Relaxed structures: MgZnO2

The amount of Li in strained MgZnO2 was varied, by putting it in place of one Mg atom in cells of 28 and 16 atoms. In each cell the atoms and the lattice normal to the strained plane relaxed.

MgZnO2 (R3m), under +0.8% of biaxial strain in the (0001) plane ({111} on the underlying cubic axes), relaxed in PBE (VASP):
{"group": "R3m", "cell": {"a": 3.297, "c": 15.821}, "sites": [["Mg", "3a", 0, 0, 0.5018], ["O", "3a", 0, 0, 0.3757], ["O", "3a", 0, 0, 0.8729], ["Zn", "3a", 0, 0, 0.9996]]}

Li substituting for Mg in MgZnO2 (R3m), under +0.8% of biaxial strain in the (0001) plane ({111} on the underlying cubic axes), 14.3% Li, spin-polarized, relaxed in PBE (VASP):
{"group": "R3", "cell": {"a": 8.722, "c": 15.778}, "sites": [["Li", "3a", 0, 0, 0.7823], ["Mg", "9b", 0.0488, 0.2403, 0.4498], ["Mg", "9b", 0.1418, 0.7159, 0.7832], ["O", "3a", 0, 0, 0.413], ["O", "3a", 0, 0, 0.9121], ["O", "9b", 0.0471, 0.2381, 0.577], ["O", "9b", 0.048, 0.2376, 0.079], ["O", "9b", 0.1394, 0.7155, 0.4118], ["O", "9b", 0.1431, 0.7142, 0.9105], ["Zn", "3a", 0, 0, 0.2869], ["Zn", "9b", 0.0474, 0.2355, 0.952], ["Zn", "9b", 0.1441, 0.7136, 0.2886]]}

Li substituting for Mg in MgZnO2 (R3m), under +0.8% of biaxial strain in the (0001) plane ({111} on the underlying cubic axes), 25% Li, spin-polarized, relaxed in PBE (VASP):
{"group": "R3m", "cell": {"a": 6.593, "c": 15.737}, "sites": [["Li", "3a", 0, 0, 0.0049], ["Mg", "9b", 0.0003, 0.5002, 0.0025], ["O", "3a", 0, 0, 0.3734], ["O", "3a", 0, 0, 0.8732], ["O", "9b", 0.0011, 0.5006, 0.875], ["O", "9b", 0.0058, 0.5029, 0.3741], ["Zn", "3a", 0, 0, 0.4996], ["Zn", "9b", 0.0008, 0.5004, 0.498]]}
